Relaxed structures: Sc2TiSiO7

Films of Sc2TiSiO7 with (010) faces were cut to different thicknesses. Each has the bulk's composition, and bare surfaces. Indices refer to the conventional cell of the ordered crystal (Cm). The in-plane lattice was held at the bulk's, and all atoms relaxed.

Sc2TiSiO7 (Cm), relaxed in PBE (VASP):
{"group": "Cm", "cell": {"a": 6.465, "b": 8.772, "c": 5.002, "beta": 102.05}, "sites": [["O", "2a", 0.0127, 0, 0.5262], ["O", "2a", 0.1002, 0.5, 0.2385], ["O", "2a", 0.4211, 0, 0.6884], ["O", "4b", 0.2299, 0.1551, 0.2172], ["O", "4b", 0.2609, 0.3246, 0.8024], ["Sc", "4b", 0.0029, 0.309, 0.0021], ["Si", "2a", 0.2294, 0, 0.406], ["Ti", "2a", 0.2492, 0.5, 0.5975]]}

The (010) surface of Sc2TiSiO7 (Cm), 4.4 Å film, relaxed in PBE (VASP):
11
Lattice="5.0023 0 0 -1.3498 6.3227 0 0 0 16.3514" pbc="T T F"
O -0.008 4.868 6.61
Sc 0.014 0.057 6.71
O 3.539 1.46 6.803
O 1.317 0.659 8.176
Si 2.677 1.721 8.176
O 1.795 3.087 8.176
Ti 0.91 4.676 8.176
O 2.647 5.54 8.176
O 3.539 1.46 9.549
Sc 0.014 0.057 9.641
O -0.008 4.868 9.742

The (010) surface of Sc2TiSiO7 (Cm), 8.8 Å film, relaxed in PBE (VASP):
22
Lattice="5.0023 0 0 -1.3498 6.3227 0 0 0 20.7373" pbc="T T F"
O 0.002 4.97 6.499
O 3.511 1.445 6.715
Sc 0.048 0.153 6.838
O 1.71 3.056 7.888
Ti 0.947 4.711 8.004
Si 2.639 1.726 8.065
O 2.613 5.594 8.228
O 1.425 0.566 8.296
O 3.588 1.743 9.426
O -0.052 4.583 9.587
Sc 3.658 6.228 9.94
Sc 4.333 3.067 10.797
O 0.623 1.421 11.15
O 2.913 4.905 11.311
O 0.75 3.728 12.441
O 3.288 2.432 12.509
Ti 1.622 1.549 12.733
Si 1.965 4.887 12.672
O 1.035 6.218 12.849
Sc -0.627 3.315 13.9
O 2.836 4.606 14.022
O 0.677 1.808 14.239

The (010) surface of Sc2TiSiO7 (Cm), 13.2 Å film, relaxed in PBE (VASP):
33
Lattice="5.0023 0 0 -1.3498 6.3227 0 0 0 25.1232" pbc="T T F"
O -0.002 4.988 6.493
O 3.523 1.484 6.743
Sc 0.053 0.186 6.819
O 1.695 3.074 7.878
Ti 0.943 4.728 7.999
Si 2.636 1.754 8.087
O 2.616 5.612 8.204
O 1.422 0.581 8.285
O 3.555 1.775 9.464
O -0.031 4.603 9.602
Sc 3.651 6.225 9.899
Sc 4.331 3.111 10.856
O 0.649 1.462 11.037
O 2.893 4.816 11.213
Ti 1.68 1.554 12.562
O 3.275 2.486 12.562
O 0.785 3.62 12.562
Si 1.935 4.825 12.562
O 1.048 6.199 12.562
O 2.893 4.816 13.91
O 0.649 1.462 14.086
Sc 4.331 3.111 14.267
Sc 3.651 6.225 15.224
O -0.031 4.603 15.521
O 3.555 1.775 15.659
O 1.422 0.581 16.838
O 2.616 5.612 16.92
Si 2.636 1.754 17.036
Ti 0.943 4.728 17.124
O 1.695 3.074 17.245
Sc 0.053 0.186 18.304
O 3.523 1.484 18.381
O -0.002 4.988 18.63
